Relaxed structures: InTe

Biaxial strain was applied to InTe in the (001) plane. Positive strain is tensile. The atoms and the rest of the lattice relaxed, so that the only stress is the imposed one.

InTe (Fm-3m), relaxed in LDA (GPAW):
{"group": "Fm-3m", "cell": {"a": 6.078}, "sites": [["In", "4a", 0, 0, 0], ["Te", "4b", 0, 0, 0.5]]}

InTe (Fm-3m), -1% biaxial strain in the (001) plane, relaxed in LDA (GPAW):
{"group": "I4/mmm", "cell": {"a": 4.255, "c": 6.114}, "sites": [["In", "2a", 0, 0, 0], ["Te", "2b", 0, 0, 0.5]]}

InTe (Fm-3m), -0.5% biaxial strain in the (001) plane, relaxed in LDA (GPAW):
{"group": "I4/mmm", "cell": {"a": 4.276, "c": 6.096}, "sites": [["In", "2a", 0, 0, 0], ["Te", "2b", 0, 0, 0.5]]}

InTe (Fm-3m), +0.5% biaxial strain in the (001) plane, relaxed in LDA (GPAW):
{"group": "I4/mmm", "cell": {"a": 4.319, "c": 6.06}, "sites": [["In", "2a", 0, 0, 0], ["Te", "2b", 0, 0, 0.5]]}

InTe (Fm-3m), +1% biaxial strain in the (001) plane, relaxed in LDA (GPAW):
{"group": "I4/mmm", "cell": {"a": 4.341, "c": 6.04}, "sites": [["In", "2a", 0, 0, 0], ["Te", "2b", 0, 0, 0.5]]}

InTe (Fm-3m), +1% biaxial strain in the (001) plane, other dimensions held, relaxed in LDA (GPAW):
{"group": "I4/mmm", "cell": {"a": 4.341, "c": 6.078}, "sites": [["In", "2a", 0, 0, 0], ["Te", "2b", 0, 0, 0.5]]}
